Relaxed structures: Sn3Ge3Se5Te

The amount of Sb in Sn3Ge3Se5Te was varied, by putting it in place of one Ge atom (next to 5 Se and 1 Te) in cells of 36 and 24 atoms. In each cell the atoms and the lattice relaxed.

Sn3Ge3Se5Te (Cm), relaxed in PBEsol:
{"group": "Cm", "cell": {"a": 18.086, "b": 4.097, "c": 8.314, "beta": 104.6}, "sites": [["Ge", "2a", 0.0054, 0, 0.0099], ["Ge", "2a", 0.1704, 0.5, 0.3237], ["Ge", "2a", 0.3295, 0, 0.6495], ["Se", "2a", 0.0008, 0.5, 0.2461], ["Se", "2a", 0.1614, 0, 0.105], ["Se", "2a", 0.1653, 0, 0.5829], ["Se", "2a", 0.3242, 0.5, 0.434], ["Se", "2a", 0.3372, 0.5, 0.9169], ["Sn", "2a", 0.0029, 0, 0.4846], ["Sn", "2a", 0.1729, 0.5, 0.8266], ["Sn", "2a", 0.3367, 0, 0.155], ["Te", "2a", 0.4933, 0, 0.7658]]}

Sn3Ge3Se5Te (Cm), relaxed in HSE06:
{"group": "Cm", "cell": {"a": 18.71, "b": 4.113, "c": 8.631, "beta": 107.44}, "sites": [["Ge", "2a", 0.1677, 0.5, 0.3565], ["Ge", "2a", 0.3272, 0, 0.6795], ["Ge", "2a", 0.4902, 0.5, 0.9939], ["Se", "2a", 0.002, 0.5, 0.7491], ["Se", "2a", 0.1662, 0, 0.0808], ["Se", "2a", 0.1795, 0, 0.5627], ["Se", "2a", 0.3384, 0.5, 0.4081], ["Se", "2a", 0.3417, 0.5, 0.8869], ["Sn", "2a", 0.1586, 0.5, 0.8541], ["Sn", "2a", 0.3255, 0, 0.1784], ["Sn", "2a", 0.4946, 0.5, 0.519], ["Te", "2a", 0.0084, 0.5, 0.231]]}

Sb substituting for Ge (next to 5 Se and 1 Te) in Sn3Ge3Se5Te (Cm), 11.1% Sb, relaxed in PBEsol:
36
Lattice="-2.0198 4.0561 8.1195 9.0583 -2.0162 -0.1334 2.06 8.2302 -8.1673" pbc="T T T"
Ge 2.155 8.207 -8.074
Ge 4.464 6.196 -5.565
Se 7.037 6.179 -4.712
Sn 1.131 8.213 -4.218
Se 3.861 4.109 -3.463
Se 3.864 8.198 -3.475
Ge 6.706 4.198 -2.954
Ge 6.702 8.198 -2.95
Te 9.432 4.129 -2.064
Te 9.44 8.218 -2.081
Te 9.512 0.032 -2.015
Sn 3.542 2.09 -1.464
Sn 3.502 6.17 -1.49
Sn 3.498 10.25 -1.497
Se 6.298 2.063 -0.752
Se 6.296 6.165 -0.816
Se 6.307 10.255 -0.836
Ge 0.109 8.193 0.046
Ge 0.123 4.127 0.088
Se 2.696 -0.012 0.806
Se 2.725 4.09 0.797
Se 2.721 8.188 0.767
Sn 5.796 -0.009 1.173
Sn 5.805 4.168 1.176
Sn 5.8 8.194 1.165
Se -0.481 2.024 1.993
Se -0.464 6.123 1.977
Se -0.455 10.217 1.968
Ge 2.445 6.191 2.546
Ge 2.404 2.051 2.553
Se 5.051 6.233 3.315
Se 5.002 1.988 3.37
Sn -0.953 4.068 3.914
Sn -0.896 8.188 3.913
Se 1.779 4.062 4.674
Sb 4.679 4.07 5.243

Sb substituting for Ge (next to 5 Se and 1 Te) in Sn3Ge3Se5Te (Cm), 11.1% Sb, relaxed in HSE06:
36
Lattice="-2.3953 4.0917 8.3772 9.4288 -1.9997 -0.4814 2.4904 8.3251 -8.4259" pbc="T T T"
Ge 4.893 6.264 -5.872
Se 7.406 6.292 -5.03
Sn 1.422 8.315 -4.419
Se 4.083 4.182 -3.571
Se 4.06 8.291 -3.566
Ge 7.205 4.222 -3.445
Ge 7.195 8.267 -3.302
Te 9.931 0.074 -2.411
Te 9.887 4.236 -2.437
Te 9.915 8.332 -2.419
Sn 3.79 2.111 -1.695
Sn 3.76 6.228 -1.682
Sn 3.816 10.331 -1.644
Se 6.638 10.563 -1.236
Se 6.529 2.099 -1.016
Se 6.513 6.242 -0.936
Ge 0.184 -0.007 0.032
Ge 0.236 4.207 0.015
Ge 0.196 8.292 0.002
Se 2.668 0.008 0.836
Sn 6.161 0.033 0.814
Se 2.727 4.145 0.82
Se 2.7 8.279 0.826
Sn 6.185 4.189 0.882
Sn 6.054 8.317 0.899
Se 8.803 8.34 1.596
Se -0.596 2.048 2.108
Se -0.565 6.172 2.117
Ge 2.413 2.074 2.487
Ge 2.612 6.248 2.512
Se 5.201 6.508 3.05
Se 4.969 1.946 3.374
Sn -1.033 4.111 3.996
Sn -0.982 8.294 3.972
Se 1.593 4.08 4.868
Sb 4.757 4.011 5.107

Sb substituting for Ge (next to 5 Se and 1 Te) in Sn3Ge3Se5Te (Cm), 16.7% Sb, relaxed in PBEsol:
24
Lattice="-0.0126 8.1723 -0.0036 -2.1428 -0.0002 8.1353 9.1563 -2.0572 -0.2398" pbc="T T T"
Ge 0.113 -0.021 0.092
Ge 0.102 4.101 0.092
Se 2.714 0.001 0.802
Se 2.698 4.092 0.796
Sn 5.86 -0.022 1.096
Sn 5.827 4.079 1.145
Se -0.494 2.042 1.991
Se -0.505 6.121 1.979
Ge 2.37 2.046 2.542
Ge 2.375 6.121 2.543
Se 5.007 2.098 3.323
Se 5.01 6.039 3.291
Sn 8.108 6.11 3.672
Sn -0.985 4.088 3.927
Se 1.718 0.008 4.678
Se 1.76 4.093 4.675
Ge 4.633 4.067 5.098
Sb 4.624 0.001 5.203
Te 7.483 -0.022 5.999
Te 7.381 4.067 5.982
Sn 1.357 6.122 6.646
Sn 1.423 2.064 6.658
Se 4.226 2.019 7.275
Se 4.191 6.122 7.303

Sb substituting for Ge (next to 5 Se and 1 Te) in Sn3Ge3Se5Te (Cm), 16.7% Sb, relaxed in HSE06:
24
Lattice="0.0005 8.2319 0.0267 -2.4264 0.0262 8.4309 9.4667 -2.0581 -0.4927" pbc="T T T"
Ge 0.175 -0.036 0.067
Ge 0.167 4.149 0.053
Se 2.682 -0.003 0.846
Se 2.653 4.113 0.849
Sn 6.142 0.036 0.872
Sn 6.066 4.142 0.98
Se 8.835 0.018 1.649
Se 8.79 4.15 1.664
Ge 2.397 2.045 2.532
Ge 2.534 6.126 2.554
Se 5.127 5.948 3.106
Se 4.967 2.126 3.41
Sn -1.077 0.027 4.032
Sn -1.049 4.14 4.049
Se 1.591 0.047 4.896
Se 1.597 4.159 4.878
Ge 4.758 4.182 5.025
Sb 4.739 0.121 5.228
Te 7.443 4.152 6.023
Te 7.541 0.034 6.052
Sn 1.352 2.11 6.788
Sn 1.289 6.201 6.792
Se 4.143 1.936 7.243
Se 4.054 6.218 7.532
